Relaxed structures from a DFT study of C on Al's site in AlF3 (R-3c)

They can include metastable forms and reference structures, such as a clean host or a free molecule. Learned potentials proposed many of the starting structures, and made any amorphous part.

A periodic cell (Al15CF48, charge +1), relaxed in r2SCAN:
64
Lattice="-4.884 -8.4593 0 -9.768 0 0 -4.884 -2.8198 -8.323" pbc="T T T"
C -9.994 -10.967 -7.857
F -14.157 -3.589 -7.675
F -14.214 -9.889 -7.27
F -16.076 -8.097 -7.256
F -11.154 -8.073 -7.295
F -13.604 -7.431 -7.294
F -11.884 -5.557 -7.317
F -6.925 -5.607 -7.287
F -8.703 -3.87 -7.253
F -11.186 -3.168 -7.322
F -9.306 -9.944 -7.246
F -8.752 -7.406 -7.233
F -6.289 -2.679 -7.23
Al -14.64 -8.468 -6.25
Al -12.052 -4.213 -6.189
Al -9.824 -8.295 -6.122
Al -7.435 -4.37 -6.119
F -12.702 -2.776 -5.386
F -10.781 -9.518 -5.254
F -13.243 -5.192 -5.298
F -15.694 -9.509 -5.228
F -13.224 -8.838 -5.215
F -8.387 -8.767 -5.174
F -15.027 -7.038 -5.215
F -10.331 -6.94 -5.163
F -5.917 -4.603 -5.221
F -10.684 -4.488 -5.175
F -7.713 -2.876 -5.193
F -8.37 -5.435 -5.123
Al -14.607 -5.664 -4.157
Al -12.207 -1.439 -4.191
Al -9.832 -5.603 -4.061
Al -7.337 -1.402 -4.132
F -11.676 -8.398 -3.26
F -11.214 -2.633 -3.326
F -3.85 -1.795 -3.163
F -6.899 -8.484 -3.115
F -8.871 -6.786 -3.12
F -13.595 -6.715 -3.141
F -6.272 -6.087 -3.075
F -11.265 -5.883 -3.089
F -9.28 -4.249 -3.089
F -4.493 -4.247 -3.136
F -6.297 -2.455 -3.122
F -8.77 -1.764 -3.13
Al -7.445 -7.077 -2.191
Al -12.15 -7.101 -2.061
Al -9.848 -2.815 -2.088
Al -4.871 -2.819 -2.089
F -10.576 -1.589 -1.182
F -12.851 -8.298 -1.104
F -10.573 -7.31 -1.114
F -10.793 -4.036 -1.091
F -5.21 -1.382 -1.055
F -8.168 -8.136 -0.983
F -12.664 -5.728 -0.968
F -7.606 -5.729 -1.039
F -5.914 -3.84 -1.034
F -8.398 -3.189 -1.034
F -3.463 -3.218 -1.046
F -5.37 -7.726 -0.749
Al -9.721 -8.435 -0.028
Al -12.195 -4.266 -0.028
Al -7.348 -4.213 -0.038

A periodic cell (Al15CF48, charge -1), relaxed in r2SCAN:
64
Lattice="-4.884 -8.4593 0 -9.768 0 0 -4.884 -2.8198 -8.323" pbc="T T T"
C -9.745 -11.11 -8.162
F -9.318 -10.026 -7.345
F -14.218 -9.876 -7.278
F -16.086 -8.137 -7.274
F -11.191 -8.141 -7.308
F -8.768 -7.48 -7.305
F -13.629 -7.401 -7.272
F -11.738 -5.687 -7.266
F -6.93 -5.665 -7.289
F -8.774 -3.908 -7.283
F -11.174 -3.172 -7.294
F -13.648 -4.025 -7.187
F -6.442 -2.985 -7.145
Al -12.205 -4.249 -6.255
Al -7.31 -4.217 -6.256
Al -14.646 -8.468 -6.25
Al -9.82 -8.412 -6.205
F -15.67 -9.519 -5.22
F -10.792 -9.545 -5.237
F -8.377 -8.85 -5.242
F -13.223 -8.821 -5.21
F -15.055 -7.059 -5.218
F -10.198 -7.025 -5.193
F -8.332 -5.314 -5.218
F -10.76 -4.565 -5.208
F -5.87 -4.585 -5.226
F -12.643 -2.813 -5.244
F -13.163 -5.337 -5.147
F -7.796 -2.864 -5.119
Al -14.637 -5.653 -4.168
Al -12.197 -1.437 -4.169
Al -9.749 -5.607 -4.138
Al -7.351 -1.427 -4.143
F -11.196 -2.605 -3.276
F -6.916 -8.464 -3.159
F -11.726 -8.441 -3.209
F -6.352 -5.956 -3.204
F -13.637 -6.725 -3.125
F -8.749 -6.718 -3.134
F -11.193 -5.966 -3.123
F -9.309 -4.219 -3.114
F -4.466 -4.238 -3.121
F -6.296 -2.471 -3.129
F -3.852 -1.773 -3.122
F -8.769 -1.732 -3.1
Al -12.188 -7.08 -2.084
Al -7.288 -7.038 -2.079
Al -9.828 -2.805 -2.064
Al -4.877 -2.83 -2.085
F -10.563 -1.59 -1.165
F -13.01 -8.204 -1.08
F -10.682 -7.357 -1.08
F -5.868 -7.091 -1.089
F -7.819 -5.59 -1.081
F -10.772 -4.041 -1.08
F -5.912 -3.883 -1.056
F -5.277 -1.41 -1.061
F -8.3 -8.117 -1.042
F -12.64 -5.674 -1.033
F -3.466 -3.203 -1.038
F -8.37 -3.126 -1.015
Al -9.744 -8.458 -0.018
Al -12.189 -4.254 -0.023
Al -7.353 -4.217 -0.03

A periodic cell (Al15CF48, charge -2, atomic moments summing to 0.7 μB), relaxed in r2SCAN:
64
Lattice="-4.884 -8.4593 0 -9.768 0 0 -4.884 -2.8198 -8.323" pbc="T T T"
F -17.792 -10.077 -7.493
C -9.29 -10.095 -7.435
F -14.255 -9.884 -7.284
F -16.102 -8.131 -7.293
F -11.284 -8.125 -7.276
F -8.803 -7.479 -7.326
F -13.683 -7.387 -7.281
F -11.761 -5.704 -7.267
F -6.966 -5.693 -7.283
F -8.814 -3.953 -7.303
F -11.146 -3.239 -7.272
F -13.651 -3.998 -7.154
F -6.511 -3.019 -7.173
Al -14.677 -8.472 -6.259
Al -12.25 -4.272 -6.256
Al -7.316 -4.196 -6.291
Al -9.879 -8.476 -6.228
F -10.834 -9.592 -5.215
F -15.71 -9.521 -5.231
F -13.26 -8.83 -5.226
F -8.409 -8.835 -5.19
F -15.096 -7.07 -5.226
F -10.198 -7.053 -5.203
F -8.351 -5.305 -5.217
F -10.8 -4.598 -5.19
F -5.895 -4.591 -5.226
F -12.64 -2.833 -5.184
F -13.189 -5.365 -5.142
F -7.851 -2.881 -5.101
Al -4.906 -5.654 -4.182
Al -7.383 -1.443 -4.156
Al -9.755 -5.621 -4.136
Al -2.458 -1.425 -4.148
F -11.704 -8.438 -3.292
F -13.661 -6.717 -3.169
F -6.385 -5.946 -3.224
F -11.223 -2.556 -3.217
F -6.926 -8.465 -3.144
F -8.748 -6.713 -3.121
F -11.197 -6.004 -3.123
F -9.363 -4.208 -3.1
F -4.497 -4.236 -3.129
F -6.343 -2.488 -3.111
F -3.892 -1.77 -3.109
F -8.792 -1.727 -3.114
Al -12.229 -7.132 -2.122
Al -4.914 -2.84 -2.087
Al -7.262 -7.04 -2.04
Al -9.837 -2.747 -2.026
F -13.071 -8.315 -1.286
F -8.334 -8.119 -1.05
F -10.736 -7.393 -1.061
F -5.851 -7.069 -1.109
F -12.646 -5.663 -1.089
F -7.858 -5.587 -1.073
F -10.794 -3.994 -1.064
F -3.492 -3.201 -1.052
F -10.489 -1.514 -1.105
F -5.309 -1.424 -1.071
F -5.93 -3.901 -1.05
F -8.366 -3.129 -1.028
Al -12.222 -4.254 -0.034
Al -7.383 -4.223 -0.023
Al -4.874 -0.022 -0.018

A periodic cell (Al15CF48, atomic moments summing to 0.8 μB), relaxed in r2SCAN:
64
Lattice="-4.884 -8.4593 0 -9.768 0 0 -4.884 -2.8198 -8.323" pbc="T T T"
C -4.882 -2.842 -7.815
F -9.26 -10.144 -7.318
F -14.234 -9.884 -7.282
F -16.089 -8.125 -7.282
F -11.184 -8.09 -7.294
F -8.775 -7.473 -7.292
F -13.632 -7.394 -7.277
F -6.949 -5.657 -7.294
F -11.84 -5.605 -7.284
F -13.89 -3.861 -7.315
F -8.696 -3.873 -7.283
F -11.183 -3.2 -7.302
F -6.143 -2.988 -7.315
Al -14.652 -8.467 -6.26
Al -9.832 -8.347 -6.17
Al -7.396 -4.349 -6.176
Al -12.082 -4.242 -6.176
F -10.784 -9.554 -5.288
F -5.875 -4.579 -5.29
F -12.643 -2.81 -5.287
F -15.683 -9.521 -5.232
F -13.222 -8.834 -5.235
F -8.39 -8.837 -5.246
F -15.053 -7.045 -5.235
F -8.359 -5.379 -5.151
F -13.222 -5.252 -5.249
F -7.695 -2.858 -5.245
F -10.241 -7 -5.147
F -10.708 -4.555 -5.147
Al -17.086 -9.867 -4.166
Al -14.648 -5.659 -4.165
Al -7.337 -1.416 -4.167
Al -9.769 -5.643 -4.024
F -11.713 -8.434 -3.251
F -6.914 -8.453 -3.166
F -13.63 -6.719 -3.165
F -6.378 -5.932 -3.238
F -11.208 -2.565 -3.244
F -6.301 -2.471 -3.151
F -8.758 -1.771 -3.157
F -8.766 -6.752 -3.077
F -11.235 -5.96 -3.082
F -9.311 -4.223 -3.075
F -4.481 -4.235 -3.149
F -3.863 -1.777 -3.144
Al -12.231 -7.131 -2.065
Al -7.254 -7.036 -2.061
Al -9.821 -2.772 -2.06
Al -4.883 -2.829 -2.096
F -13.013 -8.302 -1.119
F -10.694 -7.369 -1.083
F -5.853 -7.127 -1.11
F -7.817 -5.585 -1.08
F -10.792 -3.984 -1.073
F -10.448 -1.512 -1.113
F -8.27 -8.124 -1.019
F -12.663 -5.713 -1.016
F -5.922 -3.854 -1.046
F -3.474 -3.218 -1.049
F -8.375 -3.105 -1.01
F -5.253 -1.413 -1.05
Al -9.733 -8.443 -0.046
Al -12.208 -4.284 -0.045
Al -7.365 -4.217 -0.044

A periodic cell (Al15CF48, charge +1), relaxed in r2SCAN:
64
Lattice="-4.884 -8.4593 0 -9.768 0 0 -4.884 -2.8198 -8.323" pbc="T T T"
C -14.642 -3.557 -8.311
F -5.855 -2.977 -7.649
F -14.044 -4.414 -7.469
F -6.848 -5.515 -7.379
F -14.302 -9.858 -7.289
F -11.159 -8.103 -7.293
F -16.078 -8.039 -7.276
F -13.619 -7.391 -7.28
F -11.82 -5.61 -7.258
F -8.68 -3.836 -7.274
F -11.218 -3.221 -7.303
F -8.731 -7.239 -7.23
F -9.06 -9.765 -7.093
Al -9.703 -8.462 -6.247
Al -14.653 -8.436 -6.245
Al -7.39 -4.328 -6.168
Al -12.009 -4.264 -6.11
F -5.838 -4.503 -5.332
F -7.665 -2.828 -5.27
F -15.663 -9.494 -5.199
F -13.231 -8.814 -5.196
F -15.028 -7.001 -5.229
F -10.241 -7.048 -5.207
F -8.257 -5.461 -5.202
F -13.174 -5.241 -5.19
F -10.581 -4.554 -5.178
F -12.571 -2.827 -5.238
F -10.779 -9.467 -5.144
F -8.314 -8.659 -5.06
Al -12.205 -9.85 -4.164
Al -7.318 -9.823 -4.154
Al -9.675 -5.758 -4.16
Al -4.908 -5.606 -4.178
F -6.427 -5.908 -3.305
F -11.163 -5.886 -3.154
F -9.185 -4.338 -3.171
F -8.776 -6.818 -3.091
F -13.649 -6.663 -3.103
F -4.503 -4.216 -3.143
F -11.155 -2.527 -3.145
F -6.332 -2.444 -3.107
F -8.777 -1.811 -3.14
F -3.851 -1.782 -3.139
F -6.847 -8.496 -3.048
F -11.95 -8.445 -3.002
Al -12.165 -6.897 -2.172
Al -9.721 -3 -2.2
Al -7.265 -7.005 -2.079
Al -4.883 -2.806 -2.09
F -5.836 -7.097 -1.196
F -7.817 -5.556 -1.106
F -10.772 -3.937 -1.093
F -3.433 -3.175 -1.078
F -8.325 -8.053 -0.999
F -10.917 -7.422 -1.022
F -12.667 -5.669 -1.017
F -5.907 -3.837 -1.04
F -8.375 -3.122 -1.037
F -10.373 -1.455 -0.99
F -5.253 -1.388 -1.042
F -13.716 -8.472 -0.553
Al -9.762 -8.432 -0.022
Al -7.304 -4.253 -0.001
Al -2.462 -4.219 0

A periodic cell (Al15CF48, atomic moments summing to 0.8 μB), relaxed in r2SCAN:
64
Lattice="-4.884 -8.4593 0 -9.768 0 0 -4.884 -2.8198 -8.323" pbc="T T T"
Al -12.215 -7.04 -8.314
Al -7.314 -7.017 -8.299
Al -9.79 -2.837 -8.293
F -9.189 -10 -7.417
F -14.278 -9.875 -7.274
F -11.159 -8.174 -7.303
F -16.089 -8.096 -7.257
F -13.619 -7.434 -7.274
F -8.766 -7.439 -7.261
F -6.924 -5.617 -7.274
F -8.823 -3.908 -7.259
F -11.261 -3.162 -7.328
F -11.71 -5.719 -7.224
F -13.668 -4.131 -7.217
F -6.494 -2.961 -7.185
Al -12.274 -4.259 -6.268
Al -7.294 -4.147 -6.271
Al -14.658 -8.461 -6.228
Al -9.829 -8.341 -6.148
F -15.692 -9.498 -5.185
F -10.796 -9.478 -5.183
F -13.23 -8.799 -5.185
F -8.392 -8.817 -5.214
F -15.057 -7.048 -5.184
F -10.247 -6.946 -5.185
F -8.329 -5.273 -5.217
F -5.908 -4.582 -5.162
F -10.78 -4.467 -5.237
F -12.683 -2.807 -5.24
F -13.151 -5.349 -5.083
F -7.814 -2.836 -5.097
Al -4.883 -5.636 -4.159
Al -9.771 -5.485 -4.206
Al -12.225 -1.455 -4.168
Al -7.362 -1.416 -4.132
F -8.852 -6.666 -3.16
F -11.219 -2.553 -3.205
F -6.963 -8.458 -3.107
F -11.824 -8.419 -3.084
F -6.311 -6.057 -3.078
F -11.206 -5.852 -3.149
F -9.322 -4.172 -3.106
F -4.49 -4.247 -3.089
F -6.312 -2.446 -3.105
F -3.876 -1.762 -3.112
F -8.766 -1.699 -3.068
F -13.654 -6.718 -3.049
Al -7.474 -7.043 -2.168
Al -12.136 -6.937 -2.152
Al -4.893 -2.821 -2.07
Al -9.821 -2.759 -2.03
F -10.406 -1.433 -1.15
F -10.809 -7.39 -1.057
F -10.799 -3.957 -1.055
F -5.294 -1.396 -1.054
F -8.34 -8.085 -1.032
F -12.641 -5.674 -0.999
F -7.685 -5.691 -1.032
F -5.909 -3.888 -1.038
F -8.361 -3.186 -1.015
F -3.478 -3.189 -1.023
F -13.326 -8.165 -0.904
F -5.545 -7.237 -0.896
C -4.687 -7.96 -0.151

A periodic cell (Al15CF48, charge -1), relaxed in r2SCAN:
64
Lattice="-4.884 -8.4593 0 -9.768 0 0 -4.884 -2.8198 -8.323" pbc="T T T"
C -11.115 -10.349 -7.773
F -9.706 -9.92 -7.359
F -6.147 -3.27 -7.434
F -14.207 -9.874 -7.303
F -16.058 -8.138 -7.294
F -8.721 -7.457 -7.306
F -13.624 -7.384 -7.311
F -6.904 -5.684 -7.29
F -11.69 -5.615 -7.344
F -8.672 -3.866 -7.32
F -11.153 -3.153 -7.287
F -11.171 -7.928 -7.22
F -13.663 -4.116 -7.201
Al -14.619 -8.467 -6.271
Al -12.255 -4.242 -6.31
Al -9.779 -8.411 -6.226
Al -7.298 -4.294 -6.249
F -8.321 -8.863 -5.292
F -12.648 -2.824 -5.251
F -7.625 -2.819 -5.289
F -15.631 -9.526 -5.222
F -10.742 -9.503 -5.192
F -13.185 -8.813 -5.246
F -15.046 -7.07 -5.219
F -10.13 -7.035 -5.167
F -8.345 -5.286 -5.208
F -10.778 -4.57 -5.236
F -5.88 -4.629 -5.205
F -13.127 -5.38 -5.137
Al -12.186 -9.867 -4.173
Al -14.583 -5.681 -4.168
Al -12.184 -1.458 -4.204
Al -9.807 -5.6 -4.148
F -11.199 -2.598 -3.269
F -11.713 -8.454 -3.203
F -6.92 -8.47 -3.17
F -8.733 -1.795 -3.209
F -3.858 -1.761 -3.154
F -13.636 -6.76 -3.117
F -8.744 -6.675 -3.132
F -11.212 -5.991 -3.121
F -6.255 -6.049 -3.093
F -9.326 -4.225 -3.135
F -4.45 -4.244 -3.143
F -6.287 -2.491 -3.147
Al -7.345 -7.077 -2.113
Al -9.794 -2.787 -2.091
Al -4.858 -2.828 -2.104
Al -12.211 -7.131 -2.048
F -10.421 -1.513 -1.22
F -13.039 -8.216 -1.078
F -8.33 -8.144 -1.081
F -10.669 -7.349 -1.085
F -12.631 -5.663 -1.053
F -10.75 -3.998 -1.084
F -5.869 -3.904 -1.082
F -8.318 -3.175 -1.101
F -3.435 -3.186 -1.057
F -5.27 -1.425 -1.055
F -7.672 -5.662 -1.038
F -5.932 -7.531 -0.904
Al -9.771 -8.459 -0.019
Al -12.168 -4.268 -0.05
Al -7.323 -4.17 -0.03

A periodic cell (Al15CF48, charge -1), relaxed in r2SCAN:
64
Lattice="-4.884 -8.4593 0 -9.768 0 0 -4.884 -2.8198 -8.323" pbc="T T T"
C -4.84 -2.793 -8.081
F -14.22 -9.87 -7.257
F -16.088 -8.13 -7.253
F -11.201 -8.11 -7.279
F -13.645 -7.386 -7.259
F -8.761 -7.429 -7.283
F -6.92 -5.654 -7.278
F -11.813 -5.629 -7.274
F -8.755 -3.885 -7.269
F -11.186 -3.159 -7.28
F -9.245 -9.939 -7.178
F -13.72 -3.909 -7.183
F -6.355 -3.042 -7.155
Al -14.649 -8.461 -6.229
Al -9.785 -8.466 -6.225
Al -12.2 -4.213 -6.227
Al -7.314 -4.229 -6.233
F -15.663 -9.517 -5.19
F -10.788 -9.545 -5.202
F -13.223 -8.813 -5.196
F -8.353 -8.789 -5.163
F -15.056 -7.05 -5.197
F -10.19 -7.044 -5.198
F -13.203 -5.292 -5.174
F -8.335 -5.308 -5.2
F -10.769 -4.573 -5.199
F -5.871 -4.575 -5.213
F -12.633 -2.797 -5.211
F -7.77 -2.849 -5.139
Al -9.76 -5.639 -4.132
Al -4.881 -5.645 -4.142
Al -7.339 -1.416 -4.136
Al -2.433 -1.403 -4.135
F -11.729 -8.436 -3.194
F -6.375 -5.926 -3.206
F -11.209 -2.562 -3.209
F -6.897 -8.454 -3.115
F -13.638 -6.713 -3.117
F -8.755 -6.722 -3.115
F -11.204 -5.974 -3.114
F -9.333 -4.226 -3.113
F -4.47 -4.23 -3.104
F -6.306 -2.471 -3.102
F -3.861 -1.759 -3.096
F -8.765 -1.746 -3.106
Al -12.2 -7.087 -2.059
Al -7.288 -7.017 -2.057
Al -9.812 -2.81 -2.055
Al -4.881 -2.821 -2.063
F -12.981 -8.248 -1.072
F -10.681 -7.343 -1.063
F -5.885 -7.071 -1.097
F -7.846 -5.575 -1.065
F -10.778 -4.011 -1.056
F -10.45 -1.566 -1.093
F -8.303 -8.111 -1.025
F -12.643 -5.673 -1.017
F -5.912 -3.871 -1.029
F -3.46 -3.189 -1.027
F -8.358 -3.131 -1.014
F -5.279 -1.403 -1.032
Al -9.743 -8.441 -0.007
Al -12.201 -4.256 -0.004
Al -7.353 -4.224 -0.008

A periodic cell (Al15CF48, charge +1), relaxed in r2SCAN:
64
Lattice="-4.884 -8.4593 0 -9.768 0 0 -4.884 -2.8198 -8.323" pbc="T T T"
Al -9.77 -2.863 -8.322
F -5.815 -2.819 -7.825
F -14.277 -9.908 -7.301
F -9.152 -9.86 -7.33
F -11.156 -8.172 -7.3
F -16.097 -8.119 -7.263
F -13.623 -7.46 -7.302
F -6.866 -5.625 -7.326
F -8.614 -3.871 -7.321
F -11.206 -3.24 -7.342
F -8.759 -7.364 -7.249
F -11.716 -5.737 -7.24
F -13.695 -4.189 -7.154
Al -14.649 -8.491 -6.252
Al -12.269 -4.289 -6.267
Al -7.367 -4.398 -6.171
Al -9.809 -8.297 -6.139
F -10.759 -4.478 -5.252
F -7.58 -2.85 -5.342
F -12.686 -2.799 -5.294
F -15.68 -9.515 -5.202
F -10.754 -9.484 -5.201
F -13.199 -8.853 -5.236
F -8.377 -8.766 -5.191
F -15.028 -7.081 -5.198
F -10.349 -6.957 -5.172
F -8.374 -5.407 -5.191
F -5.884 -4.633 -5.24
F -13.109 -5.386 -5.043
Al -14.625 -5.689 -4.165
Al -9.864 -5.539 -4.183
Al -12.213 -1.474 -4.186
Al -7.324 -1.447 -4.179
F -11.215 -2.641 -3.286
F -8.955 -6.744 -3.169
F -6.36 -6.057 -3.152
F -8.75 -1.835 -3.204
F -11.872 -8.469 -3.071
F -6.958 -8.47 -3.104
F -11.279 -5.837 -3.139
F -9.291 -4.252 -3.137
F -4.505 -4.295 -3.113
F -6.298 -2.481 -3.145
F -3.865 -1.803 -3.138
F -13.695 -6.79 -3.012
Al -12.145 -6.971 -2.17
Al -7.529 -7.033 -2.237
Al -4.878 -2.86 -2.095
Al -9.825 -2.837 -2.099
F -10.461 -1.526 -1.264
F -10.851 -7.46 -1.068
F -7.708 -5.692 -1.083
F -10.8 -4.053 -1.111
F -5.912 -3.907 -1.062
F -3.453 -3.257 -1.064
F -8.37 -3.197 -1.053
F -5.231 -1.44 -1.051
F -8.316 -8.076 -1.041
F -12.682 -5.78 -0.961
F -5.461 -6.845 -0.856
F -13.663 -8.3 -0.705
C -4.877 -7.723 -0.033
Al -12.185 -4.257 -0.018
Al -7.342 -4.225 -0.019

A periodic cell (Al37CF114, charge +1), relaxed in r2SCAN:
152
Lattice="0 0 -12.4844 7.326 9.8692 4.1615 12.21 -1.4099 -4.1615" pbc="T T T"
C 11.979 -1.088 -16.187
F 10.795 -1.245 -15.555
F 12.681 -0.081 -15.557
Al 12.177 1.571 -14.441
F 6.389 0.318 -13.496
F 11.217 0.38 -13.517
F 8.79 1.054 -13.547
F 13.617 1.089 -13.526
F 11.722 2.916 -13.463
F 16.098 5.288 -13.52
Al 4.906 0.042 -12.5
Al 9.76 0.009 -12.468
Al 12.209 4.307 -12.418
F 10.788 -1.054 -11.463
F 8.331 -0.363 -11.46
F 5.874 3.894 -11.471
F 3.436 -0.318 -11.444
F 5.317 1.408 -11.413
F 10.181 1.423 -11.441
F 8.345 3.175 -11.448
F 13.225 3.181 -11.445
F 10.796 3.919 -11.373
F 15.675 3.919 -11.425
F 12.647 5.68 -11.392
F 15.742 7.428 -11.445
Al 4.86 2.844 -10.423
Al 9.756 2.829 -10.383
Al 14.655 2.833 -10.399
Al 12.198 7.094 -10.378
Al 16.987 6.926 -10.303
F 1.993 0.025 -9.449
F 6.868 0.012 -9.398
F 11.797 -0.004 -9.364
F 3.849 1.747 -9.38
F 8.717 1.752 -9.369
F 13.636 1.757 -9.372
F 6.282 2.529 -9.375
F 6.302 5.831 -9.414
F 8.685 6.722 -9.351
F 16.704 8.428 -9.373
F 11.799 8.507 -9.363
F 11.153 2.428 -9.306
F 4.4 4.209 -9.349
F 9.341 4.231 -9.339
F 14.182 4.221 -9.348
F 16.038 5.887 -9.317
F 11.166 6.043 -9.334
F 13.631 6.713 -9.334
Al 7.251 1.441 -8.374
Al 2.449 1.426 -8.317
Al 12.243 1.382 -8.305
Al 4.9 5.628 -8.343
Al 14.589 5.606 -8.278
Al 9.715 5.675 -8.341
F 7.802 9.105 -7.68
F 3.443 0.312 -7.32
F 8.233 0.334 -7.326
F 13.259 0.335 -7.275
F 1.01 1.062 -7.315
F 5.846 1.077 -7.314
F 2.857 2.83 -7.289
F 7.717 2.807 -7.294
F 12.579 2.821 -7.274
F 15.621 4.528 -7.281
F 5.877 4.584 -7.258
F 10.753 4.654 -7.251
F 8.324 5.298 -7.267
F 13.18 5.306 -7.25
F 15.06 7.034 -7.28
F 5.314 7.098 -7.291
F 10.072 7.16 -7.308
F 13.197 8.794 -7.273
F 10.832 0.955 -7.196
Al 9.619 -0.02 -6.373
Al 0.003 0.002 -6.246
Al 4.877 -0.009 -6.244
Al 7.316 4.219 -6.248
Al 12.18 4.232 -6.229
Al 14.641 8.451 -6.243
Al 9.946 8.474 -6.15
F 16.624 5.656 -5.291
F 8.714 7.509 -5.303
F 6.308 8.144 -5.273
F 6.346 -0.333 -5.218
F 9.483 1.302 -5.178
F 4.469 1.405 -5.218
F 14.24 1.391 -5.199
F 6.314 3.161 -5.204
F 11.187 3.155 -5.193
F 8.752 3.822 -5.219
F 3.874 3.891 -5.213
F 13.613 3.87 -5.191
F 11.794 5.645 -5.168
F 6.938 5.656 -5.216
F 13.668 7.365 -5.183
F 18.504 7.404 -5.237
F 16.074 8.134 -5.191
F 11.29 8.136 -5.137
F 11.715 -0.657 -4.911
Al 4.881 2.814 -4.166
Al 9.777 2.811 -4.156
Al 14.654 2.801 -4.186
Al 17.091 7.006 -4.196
Al 7.327 7.061 -4.18
Al 12.274 7.018 -4.104
F 2.975 0.049 -3.256
F 8.385 6.022 -3.177
F 5.881 6.712 -3.174
F 7.728 8.475 -3.166
F 7.769 0 -3.131
F 5.913 1.746 -3.13
F 10.825 1.728 -3.11
F 8.367 2.439 -3.137
F 13.207 2.439 -3.105
F 3.464 2.509 -3.13
F 5.314 4.235 -3.143
F 10.195 4.22 -3.107
F 15.052 4.194 -3.107
F 13.242 5.948 -3.08
F 10.81 6.708 -3.11
F 15.671 6.678 -3.133
F 12.686 8.448 -3.1
F 17.5 8.435 -3.106
Al 2.522 1.367 -2.085
Al 7.329 1.408 -2.078
Al 4.875 5.63 -2.104
Al 14.683 5.616 -2.064
Al 9.774 5.657 -2.069
F 1.792 0.219 -1.085
F 4.053 1.176 -1.088
F 8.751 4.583 -1.065
F 6.311 5.3 -1.075
F 11.205 8.765 -1.086
F 8.758 9.522 -1.075
F 6.933 2.82 -1.047
F 3.874 4.572 -1.044
F 13.636 4.592 -1.004
F 11.195 5.342 -1.001
F 9.339 7.062 -1.049
F 14.289 7.056 -1.03
F 16.154 8.808 -1.024
Al 7.323 4.25 -0.005
Al 9.763 8.474 0.006
Al 14.658 8.471 -0.001
F 5.879 7.259 0.859
F 3.432 3.144 1.031
F 7.76 5.641 1.026
F 10.795 7.414 1.04
F 8.332 8.129 1.033
F 13.26 8.119 1.057
Al 7.248 7.059 2.056
F 6.525 8.285 2.979
